Relaxed structures: YScInN3

In YScInN3, every Y atom was replaced by Ga or Bi. Each began in the structure of YScInN3, and the atoms and the lattice relaxed within its symmetry.

GaScInN3 (I4mm), unstable to distortion according to a learned potential, relaxed in PBEsol (Quantum ESPRESSO):
{"group": "I4mm", "cell": {"a": 3.186, "c": 13.231}, "sites": [["Ga", "2a", 0, 0, 0.3321], ["In", "2a", 0, 0, 0.998], ["N", "2a", 0, 0, 0.1737], ["N", "2a", 0, 0, 0.4916], ["N", "2a", 0, 0, 0.8313], ["Sc", "2a", 0, 0, 0.6733]]}

BiScInN3 (I4mm), relaxed in PBEsol (Quantum ESPRESSO):
{"group": "I4mm", "cell": {"a": 3.36, "c": 14.553}, "sites": [["Bi", "2a", 0, 0, 0.3318], ["In", "2a", 0, 0, 0.0104], ["N", "2a", 0, 0, 0.1645], ["N", "2a", 0, 0, 0.5106], ["N", "2a", 0, 0, 0.8168], ["Sc", "2a", 0, 0, 0.6659]]}

BiScInN3 (I4mm), held on the lattice of YScInN3, relaxed in r2SCAN (VASP):
{"group": "I4mm", "cell": {"a": 3.333, "c": 14.063}, "sites": [["Bi", "2a", 0, 0, 0.3318], ["In", "2a", 0, 0, 0.0046], ["N", "2a", 0, 0, 0.1634], ["N", "2a", 0, 0, 0.5098], ["N", "2a", 0, 0, 0.8264], ["Sc", "2a", 0, 0, 0.664]]}

BiScInN3 (I4mm), held on the lattice of YScInN3, relaxed in PBEsol (Quantum ESPRESSO):
{"group": "I4mm", "cell": {"a": 3.308, "c": 14.011}, "sites": [["Bi", "2a", 0, 0, 0.3324], ["In", "2a", 0, 0, 0.0053], ["N", "2a", 0, 0, 0.1637], ["N", "2a", 0, 0, 0.5098], ["N", "2a", 0, 0, 0.8244], ["Sc", "2a", 0, 0, 0.6644]]}
